TaV3Pd4 (Pmm2)

This crystal was built from TaPd (P4/nmm) by replacing 75% of the Ta by V in an ordered pattern, then rearranging the Ta and V atoms into a pattern of space group Pmm2.

Method
r2SCAN: meta-GGA DFT (VASP), gave the structure
PBEsol: plane-wave DFT (VASP), relaxed for itself
PET-OMat-S: machine-learned potential, relaxed for itself
MS0: meta-GGA DFT (VASP), relaxed for itself

Computing times, on virtual CPUs of a shared Intel Xeon server
Method | k-points | One run
r2SCAN (VASP) | 12×6×6 | not given
r2SCAN (GPAW) | 12×6×6 | 6.8 min on 8 CPUs
PBEsol (VASP) | 12×6×6 | not given
rSCAN (VASP) | 12×6×6 | not given
MS0 (VASP) | 12×6×6 | not given
PET-OMat-S | n/a | under 1 s on 1 CPU
One run is the wall time to compute the 8-atom cell from scratch, at fixed geometry with those k-points, plus any analysis of its bands, orbitals and charges, which differs between methods.

MS0 is the first meta-GGA “made simple”. The density of states is a broadened average over interpolated bands, and can be 20% or more from the value at the Fermi level itself.

Properties
Formation energy (eV/atom): r2SCAN gives −0.237, PBEsol gives −0.229, PET-OMat-S gives −0.230, MS0 gives −0.308
Volume per atom (Å³): r2SCAN gives 14.78, PBEsol gives 14.44, PET-OMat-S gives 14.97, MS0 gives 14.55
Bulk modulus (GPa): PET-OMat-S gives 183
Density of states at E_F (states/eV per atom): r2SCAN gives 0.81, PBEsol gives 0.87, MS0 gives 0.73

It has no band gap in r2SCAN, and the states at the Fermi level are mainly V d.

Stability
At 0 K, PET-OMat-S finds no imaginary vibration in a supercell of 16 atoms.

Structure
The crystal is orthorhombic, Pmm2 (No. 25), with a = 3.159 Å, b = 6.222 Å, c = 6.014 Å. Its sites are Pd 1a (0, 0, 0.356), 1b (0, 1/2, 0.346), 2h (1/2, 0.266, 0.638); Ta 1a (0, 0, 0.862); V 1b (0, 1/2, 0.886), 2h (1/2, 0.254, 0.132).